Relaxed structures: CSi4

One point defect at a time was put into CSi4: Si vacancy (site 2 of 4); C-on-Si antisite (site 2 of 4). The perfect cell has 30 atoms. Its lattice was held, and the atoms relaxed.

CSi4 (C2/m), relaxed in r2SCAN:
{"group": "C2/m", "cell": {"a": 11.635, "b": 3.521, "c": 8.802, "beta": 118.52}, "sites": [["C", "4i", 0.0747, 0, 0.5187], ["Si", "4i", 0.0116, 0.5, 0.1389], ["Si", "4i", 0.1109, 0, 0.3231], ["Si", "4i", 0.1703, 0.5, 0.6294], ["Si", "4i", 0.2001, 0.5, 0.9114]]}

CSi4 (C2/m), relaxed in r2SCAN+rVV10:
{"group": "C2/m", "cell": {"a": 11.613, "b": 3.514, "c": 8.793, "beta": 118.51}, "sites": [["C", "4i", 0.0748, 0, 0.5189], ["Si", "4i", 0.0117, 0.5, 0.139], ["Si", "4i", 0.1112, 0, 0.3235], ["Si", "4i", 0.1701, 0.5, 0.6291], ["Si", "4i", 0.2001, 0.5, 0.9111]]}

A neutral Si vacancy (site 2 of 4) in CSi4 (C2/m), 30-atom cell, relaxed in r2SCAN:
29
Lattice="5.8173 -5.2816 0.011 5.8173 5.2816 0.011 -4.2169 0 7.7264" pbc="T T T"
Si 3.739 0 0.497
Si 8.904 -1.789 0.708
Si 8.904 1.789 0.708
Si 5.346 -3.339 1.091
Si 5.346 3.339 1.091
Si -0.023 0 2.406
Si 5.712 -1.389 2.545
Si 5.712 1.389 2.545
Si 2.422 0 2.74
Si 8.079 -1.736 2.896
Si 8.079 1.736 2.896
C 2.92 -1.708 3.716
C 8.761 0 3.742
C 2.92 1.708 3.716
C 4.482 -1.705 4.033
C -1.277 0 3.979
C 4.482 1.705 4.033
Si 5.161 -3.476 4.833
Si 5.161 3.476 4.833
Si 5.031 0 5.012
Si 1.673 -1.729 5.229
Si 1.673 1.729 5.229
Si 7.454 0 5.3
Si 2.078 -3.504 6.678
Si 2.078 3.504 6.678
Si 1.663 0 6.783
Si -1.468 -1.713 7.024
Si -1.468 1.713 7.024
Si 3.986 0 7.196

A neutral Si vacancy (site 2 of 4) in CSi4 (C2/m), 30-atom cell, relaxed in PBEsol:
29
Lattice="5.7818 -5.2439 0.0037 5.7818 5.2439 0.0037 -4.2009 0 7.7358" pbc="T T T"
Si 3.777 0 0.568
Si 8.836 -1.789 0.705
Si 8.836 1.789 0.705
Si 5.319 -3.304 1.094
Si 5.319 3.304 1.094
Si -0.027 0 2.426
Si 5.663 -1.354 2.538
Si 5.663 1.354 2.538
Si 2.397 0 2.758
Si 8.022 -1.729 2.905
Si 8.022 1.729 2.905
C 2.903 -1.696 3.713
C 8.714 0 3.726
C 2.903 1.696 3.713
C 4.437 -1.695 4.023
C -1.289 0 3.978
C 4.437 1.695 4.023
Si 5.117 -3.457 4.802
Si 5.117 3.457 4.802
Si 4.986 0 4.987
Si 1.657 -1.707 5.213
Si 1.657 1.707 5.213
Si 7.394 0 5.252
Si 2.057 -3.484 6.682
Si 2.057 3.484 6.682
Si 1.632 0 6.814
Si -1.446 -1.667 7.021
Si -1.446 1.667 7.021
Si 3.952 0 7.177

A neutral Si vacancy (site 2 of 4) in CSi4 (C2/m), 30-atom cell, relaxed in r2SCAN+rVV10:
29
Lattice="5.8064 -5.271 0.0099 5.8064 5.271 0.0099 -4.2104 0 7.7199" pbc="T T T"
Si 3.74 0 0.506
Si 8.886 -1.787 0.707
Si 8.886 1.787 0.707
Si 5.338 -3.33 1.09
Si 5.338 3.33 1.09
Si -0.022 0 2.404
Si 5.699 -1.382 2.538
Si 5.699 1.382 2.538
Si 2.416 0 2.736
Si 8.062 -1.734 2.893
Si 8.062 1.734 2.893
C 2.913 -1.704 3.711
C 8.744 0 3.736
C 2.913 1.704 3.711
C 4.473 -1.701 4.027
C -1.275 0 3.976
C 4.473 1.701 4.027
Si 5.15 -3.47 4.825
Si 5.15 3.47 4.825
Si 5.02 0 5.006
Si 1.669 -1.723 5.223
Si 1.669 1.723 5.223
Si 7.437 0 5.29
Si 2.071 -3.497 6.672
Si 2.071 3.497 6.672
Si 1.656 0 6.783
Si -1.465 -1.706 7.017
Si -1.465 1.706 7.017
Si 3.976 0 7.187

A neutral C-on-Si antisite (site 2 of 4) in CSi4 (C2/m), 30-atom cell, relaxed in r2SCAN:
30
Lattice="5.8173 -5.2816 0.011 5.8173 5.2816 0.011 -4.2169 0 7.7264" pbc="T T T"
Si 8.939 -1.761 0.692
Si 3.428 0 0.733
Si 8.939 1.761 0.692
Si 5.373 -3.49 1.063
Si 5.373 3.49 1.063
C 5.312 0 1.165
Si 5.664 -1.558 2.319
Si 5.664 1.558 2.319
Si -0.058 0 2.474
Si 2.293 0 2.847
Si 8.039 -1.728 2.865
Si 8.039 1.728 2.865
C 8.736 0 3.723
C 2.887 -1.71 3.762
C 2.887 1.71 3.762
C 4.492 -1.705 3.936
C 4.492 1.705 3.936
C -1.304 0 3.993
Si -0.644 -1.794 4.827
Si -0.644 1.794 4.827
Si 5.096 0 4.875
Si 7.476 0 5.246
Si 1.682 -1.718 5.35
Si 1.682 1.718 5.35
Si 2.116 -3.556 6.674
Si 2.116 3.556 6.674
Si 1.877 0 7.006
Si -1.43 -1.725 7.052
Si 4.172 0 7.084
Si -1.43 1.725 7.052

A neutral C-on-Si antisite (site 2 of 4) in CSi4 (C2/m), 30-atom cell, relaxed in PBEsol:
30
Lattice="5.7818 -5.2439 0.0037 5.7818 5.2439 0.0037 -4.2009 0 7.7358" pbc="T T T"
Si 8.869 -1.748 0.696
Si 3.407 0 0.747
Si 8.869 1.748 0.696
Si 5.347 -3.467 1.06
Si 5.347 3.467 1.06
C 5.285 0 1.178
Si 5.63 -1.544 2.331
Si 5.63 1.544 2.331
Si -0.058 0 2.497
Si 7.99 -1.724 2.886
Si 2.277 0 2.866
Si 7.99 1.724 2.886
C 8.693 0 3.711
C 2.876 -1.702 3.76
C 2.876 1.702 3.76
C 4.45 -1.698 3.929
C 4.45 1.698 3.929
C -1.315 0 3.998
Si 5.131 -3.461 4.799
Si 5.049 0 4.848
Si 5.131 3.461 4.799
Si 7.417 0 5.209
Si 1.666 -1.695 5.333
Si 1.666 1.695 5.333
Si 2.099 -3.534 6.676
Si 2.099 3.534 6.676
Si -1.404 -1.71 7.035
Si 1.822 0 7.033
Si -1.404 1.71 7.035
Si 4.121 0 7.061

A neutral C-on-Si antisite (site 2 of 4) in CSi4 (C2/m), 30-atom cell, relaxed in r2SCAN+rVV10:
30
Lattice="5.8064 -5.271 0.0099 5.8064 5.271 0.0099 -4.2104 0 7.7199" pbc="T T T"
Si 8.92 -1.758 0.692
Si 3.422 0 0.733
Si 8.92 1.758 0.692
Si 5.364 -3.483 1.061
Si 5.364 3.483 1.061
C 5.304 0 1.165
Si 5.655 -1.555 2.317
Si 5.655 1.555 2.317
Si -0.057 0 2.474
Si 2.287 0 2.845
Si 8.024 -1.727 2.863
Si 8.024 1.727 2.863
C 8.719 0 3.716
C 2.88 -1.708 3.757
C 2.88 1.708 3.757
C 4.483 -1.703 3.931
C 4.483 1.703 3.931
C -1.303 0 3.99
Si -0.644 -1.791 4.819
Si -0.644 1.791 4.819
Si 5.085 0 4.868
Si 7.459 0 5.236
Si 1.677 -1.714 5.344
Si 1.677 1.714 5.344
Si 2.11 -3.55 6.668
Si 2.11 3.55 6.668
Si -1.426 -1.721 7.043
Si 1.869 0 7.002
Si -1.426 1.721 7.043
Si 4.163 0 7.074
